Computed properties of LiFeI4 (P2/m)

This crystal was modelled from LiMnI4 (P2/m) by replacing Mn by Fe.

Structure relaxed by r2SCAN+rVV10 in the program VASP. Also run on that structure: the hybrid HSE06 (VASP) and PBEsol+SOC (VASP). Relaxed separately: rev-vdW-DF2 (VASP).

Computing times, on virtual CPUs of a shared Intel Xeon server
Method | k-points | One run
r2SCAN+rVV10 (VASP) | 5×8×5 | 4 min on 16 CPUs
rev-vdW-DF2 (VASP) | 5×8×5 | 3.2 min on 6 CPUs
PBEsol+SOC (VASP) | 5×8×5 | 4.8 min on 4 CPUs
HSEsol (VASP) | 3×5×3 | 4 min on 16 CPUs
HSE06 (VASP) | 6×8×6 | 48 min on 16 CPUs
One run is the wall time to compute the 6-atom cell from scratch, at fixed geometry with those k-points, plus any analysis of its bands, orbitals and charges, which differs between methods. HSE06 (VASP) takes its exact exchange from every second k-point along each axis.

The formation energy's elemental references include the I2 molecule. The density of states is a broadened average over interpolated bands, and can be 20% or more from the value at the Fermi level itself. The spins were started parallel, and another order may lie lower.

Band gap (eV): r2SCAN+rVV10 gives 0.08, HSE06 gives 0.91, rev-vdW-DF2 gives 0.00, PBEsol+SOC gives 0.00
Formation energy (eV/atom): r2SCAN+rVV10 gives −0.883, rev-vdW-DF2 gives −0.748
Spin moment per atom (μB): r2SCAN+rVV10 gives 0.83, HSE06 gives 0.83, rev-vdW-DF2 gives 0.69, PBEsol+SOC gives 0.75
Volume per atom (Å³): r2SCAN+rVV10 gives 32.11, rev-vdW-DF2 gives 30.82
Density of states at E_F (states/eV per atom): rev-vdW-DF2 gives 1.00, PBEsol+SOC gives 0.92

The r2SCAN+rVV10 gap is so narrow that the bands may be crossed or inverted. r2SCAN-L in the program VASP has no result, as it failed a test of convergence. PBEsol+DMFT in the program w2dynamics has no result, as it moved more charge than its fixed density allows.

{"space_group": "P2/m (No. 10)", "abc_angstrom": [7.08, 4.037, 7.104], "angles": [90, 108.42, 90], "sites": [["Li", "1a", 0, 0, 0], ["Fe", "1e", 0.5, 0.5, 0], ["I", "2m", 0.7361, 0, 0.2431], ["I", "2n", 0.2629, 0.5, 0.2353]]}